Computed properties of VSnTeS2Se (Cm)

VSnTeS2Se was built from NbSnS3Se (Pm; itself made from SnS2 by substitution) by replacing 33.3% of the S by Te in an ordered pattern, then replacing Nb by V.

Method
The DFT code relaxed the cell in r2SCAN+rVV10, with the DFT code's soft PAW datasets, plane waves to 500 eV, Gaussian smearing of 0.1 eV. That geometry also served for the hybrid HSE06. A copy was also relaxed with rVV10.

Computing times, on virtual CPUs of a shared AMD EPYC server
Method | k-points | One run
r2SCAN+rVV10 | 5×5×5 | 3.2 min on 4 CPUs
rVV10 | 5×5×5 | 3.6 min on 2 CPUs
r2SCAN | 5×5×5 | 2.9 min on 2 CPUs
HSE03 | 3×3×3 | 2.3 min on 4 CPUs
HSE06 | 5×5×5 | 5.7 min on 12 CPUs
PBEsol+DMFT (w2dynamics) | 6×6×6 | not given
One run is the wall time to compute the 12-atom cell from scratch, at fixed geometry with those k-points, plus any analysis of its bands, orbitals and charges, which differs between methods. DMFT's k-points and times are for primitive cells, which can have fewer atoms, and one run covers its bands and all the iterations of its loop.

r2SCAN+rVV10 tends to overstate a metal's moments. The formation energy's elemental references include the S8 molecule. HSE06 tends to make a metal's bands too wide and its moments too large, so a GGA is often nearer to measurement. The density of states is a broadened average over interpolated bands, and can be 20% or more from the value at the Fermi level itself. The spins were started parallel, and another order may lie lower.

Structure
The crystal is monoclinic (Cm). Its primitive cell in fractional coordinates:
a, b, c = 6.969, 6.969, 7.538 Å; α, β, γ = 75.48°, 75.19°, 116.89°
S 0.2675 0.0402 0.685
S 0.7748 0.5476 0.685
S 0.2019 0.4125 0.8856
S 0.7805 0.5598 0.1597
Te 0.6902 0.9842 0.8256
Te 0.3315 0.0339 0.1345
Se 0.722 0.9663 0.3074
Se 0.2263 0.4706 0.3074
V 0.9823 0.9664 0.9933
V 0.5403 0.5243 0.9933
Sn 0.4635 0.4967 0.5399
Sn 0.0191 0.9976 0.4834

Properties
Formation energy (eV/atom): r2SCAN+rVV10 gives −0.573, rVV10 gives −0.451
Spin moment per atom (μB): r2SCAN+rVV10 gives 0.22, HSE06 gives 0.23, rVV10 gives 0.16
Volume per atom (Å³): r2SCAN+rVV10 gives 23.81, rVV10 gives 24.75
Density of states within 0.4 eV of E_F (states/eV per atom): r2SCAN+rVV10 gives 0.45, HSE06 gives 0.20, rVV10 gives 0.61

It has no band gap in r2SCAN+rVV10. It has none in HSE06 either. Dynamical mean-field theory (PBEsol+DMFT in w2dynamics; U = 4.9 eV and J = 0.64 eV on V d; a static U of 3 eV on S p and 3 eV on Se p and 2 eV on Te p) describes the paramagnet at 600 K. Such results depend on U and J, and some true Mott insulators stay metals. The paramagnet is a metal whose quasiparticles are damped, so its mass enhancement is rough. It has a mass enhancement of 2.1 and unscreened d moments of up to 1.2 μB.